Computed properties of SrIn4Bi2 (C2/m)

This crystal was derived from BaIn4Bi2 (C2/m) by replacing Ba by Sr.

The geometry is from PBEsol (420 eV cutoff) under symmetry constraints. Values from the hybrid HSE06, the machine-learned potential PET-OMAD-S and r2SCAN follow a separate relaxation.

Computing times, on virtual CPUs of a shared AMD EPYC server
Method | k-points | One run
PBEsol | 9×9×5 | 97 s on 1 CPU
r2SCAN | 9×9×5 | 61 s on 1 CPU
HSE06 | 7×7×4 | 57 s on 6 CPUs
HSEsol+SOC | 7×7×4 | 2.8 min on 16 CPUs
PET-OMAD-S | n/a | under 1 s on 1 CPU
One run is the wall time to compute the 7-atom cell from scratch, at fixed geometry with those k-points, plus any analysis of its bands, orbitals and charges, which differs between methods.

PBEsol: This metal's shear constants change too much with the k-mesh or smearing to give. HSE06 tends to make a metal's bands too wide and its moments too large, so a GGA is often nearer to measurement. The density of states is a broadened average over interpolated bands, and can be 20% or more from the value at the Fermi level itself.

Formation energy (eV/atom): PBEsol gives −0.233, HSE06 gives −0.229, PET-OMAD-S gives −0.238, r2SCAN gives −0.252
Volume per atom (Å³): PBEsol gives 28.32, HSE06 gives 29.92, PET-OMAD-S gives 28.51, r2SCAN gives 30.12
Bulk modulus (GPa): PBEsol gives 41, PET-OMAD-S gives 35, r2SCAN gives 31
Density of states at E_F (states/eV per atom): PBEsol gives 0.51, HSE06 gives 0.43, r2SCAN gives 0.49
Highest phonon at Γ (cm⁻¹): PBEsol gives 125, HSE06 gives 131, PET-OMAD-S gives 130, r2SCAN gives 133

It has no band gap in PBEsol, and the states at the Fermi level are mainly In p and Bi p. It has none in HSE06 or HSEsol+SOC either.

At 0 K, PBEsol finds no imaginary vibration at the zone centre.

The crystal is monoclinic (C2/m). Its primitive cell in POSCAR format:
SrIn4Bi2
1.0
5.6985 -2.2174 0.0936
5.6985 2.2174 0.0936
-1.816 0 7.8137
In Sr Bi
4 1 2
Direct
0.1506 0.1506 0.43
0.8494 0.8494 0.57
0.441 0.441 0.3073
0.559 0.559 0.6927
0 0 0
0.2662 0.2662 0.8418
0.7338 0.7338 0.1582